Relaxed structures: In4GaSb5

In In4GaSb5, every Ga atom was replaced by B, Al or Au. Each began in the structure of In4GaSb5, and the atoms and the lattice relaxed within its symmetry.

In4GaSb5 (R-3m), unstable to distortion according to a learned potential, relaxed in HSE06:
{"group": "R-3m", "cell": {"a": 4.278, "c": 51.29}, "sites": [["Ga", "3b", 0, 0, 0.5], ["In", "6c", 0, 0, 0.1022], ["In", "6c", 0, 0, 0.2992], ["Sb", "3a", 0, 0, 0], ["Sb", "6c", 0, 0, 0.1957], ["Sb", "6c", 0, 0, 0.402]]}

In4BSb5 (R-3m), unstable to distortion according to a learned potential, relaxed in PBEsol:
{"group": "R-3m", "cell": {"a": 3.98, "c": 54.497}, "sites": [["B", "3b", 0, 0, 0.5], ["In", "6c", 0, 0, 0.105], ["In", "6c", 0, 0, 0.298], ["Sb", "3a", 0, 0, 0], ["Sb", "6c", 0, 0, 0.1894], ["Sb", "6c", 0, 0, 0.4039]]}

In4BSb5 (R-3m), unstable to distortion according to a learned potential, relaxed in HSE06:
{"group": "R-3m", "cell": {"a": 4.056, "c": 53.599}, "sites": [["B", "3b", 0, 0, 0.5], ["In", "6c", 0, 0, 0.1041], ["In", "6c", 0, 0, 0.2985], ["Sb", "3a", 0, 0, 0], ["Sb", "6c", 0, 0, 0.1893], ["Sb", "6c", 0, 0, 0.4032]]}

In4AlSb5 (R-3m), unstable to distortion according to a learned potential, relaxed in PBEsol:
{"group": "R-3m", "cell": {"a": 4.231, "c": 51.466}, "sites": [["Al", "3b", 0, 0, 0.5], ["In", "6c", 0, 0, 0.1024], ["In", "6c", 0, 0, 0.299], ["Sb", "3a", 0, 0, 0], ["Sb", "6c", 0, 0, 0.1951], ["Sb", "6c", 0, 0, 0.4018]]}

In4AlSb5 (R-3m), unstable to distortion according to a learned potential, relaxed in HSE06:
{"group": "R-3m", "cell": {"a": 4.261, "c": 51.608}, "sites": [["Al", "3b", 0, 0, 0.5], ["In", "6c", 0, 0, 0.1023], ["In", "6c", 0, 0, 0.2991], ["Sb", "3a", 0, 0, 0], ["Sb", "6c", 0, 0, 0.195], ["Sb", "6c", 0, 0, 0.4018]]}

In4AuSb5 (R-3m), relaxed in PBEsol:
{"group": "R-3m", "cell": {"a": 4.229, "c": 51.424}, "sites": [["Au", "3b", 0, 0, 0.5], ["In", "6c", 0, 0, 0.1018], ["In", "6c", 0, 0, 0.2991], ["Sb", "3a", 0, 0, 0], ["Sb", "6c", 0, 0, 0.1932], ["Sb", "6c", 0, 0, 0.4021]]}

In4AuSb5 (R-3m), relaxed in HSE06:
{"group": "R-3m", "cell": {"a": 4.287, "c": 51.147}, "sites": [["Au", "3b", 0, 0, 0.5], ["In", "6c", 0, 0, 0.1008], ["In", "6c", 0, 0, 0.2992], ["Sb", "3a", 0, 0, 0], ["Sb", "6c", 0, 0, 0.1926], ["Sb", "6c", 0, 0, 0.4021]]}

In4AuSb5 (R-3m), held on the lattice of In4GaSb5, relaxed in r2SCAN:
{"group": "R-3m", "cell": {"a": 4.269, "c": 51.855}, "sites": [["Au", "3b", 0, 0, 0.5], ["In", "6c", 0, 0, 0.1013], ["In", "6c", 0, 0, 0.2992], ["Sb", "3a", 0, 0, 0], ["Sb", "6c", 0, 0, 0.1932], ["Sb", "6c", 0, 0, 0.4021]]}

In4AuSb5 (R-3m), held on the lattice of In4GaSb5, relaxed in PBEsol:
{"group": "R-3m", "cell": {"a": 4.237, "c": 51.315}, "sites": [["Au", "3b", 0, 0, 0.5], ["In", "6c", 0, 0, 0.1018], ["In", "6c", 0, 0, 0.2991], ["Sb", "3a", 0, 0, 0], ["Sb", "6c", 0, 0, 0.1932], ["Sb", "6c", 0, 0, 0.4021]]}

In4AuSb5 (R-3m), held on the lattice of In4GaSb5, relaxed in HSE06:
{"group": "R-3m", "cell": {"a": 4.273, "c": 51.407}, "sites": [["Au", "3b", 0, 0, 0.5], ["In", "6c", 0, 0, 0.1009], ["In", "6c", 0, 0, 0.2992], ["Sb", "3a", 0, 0, 0], ["Sb", "6c", 0, 0, 0.1927], ["Sb", "6c", 0, 0, 0.402]]}
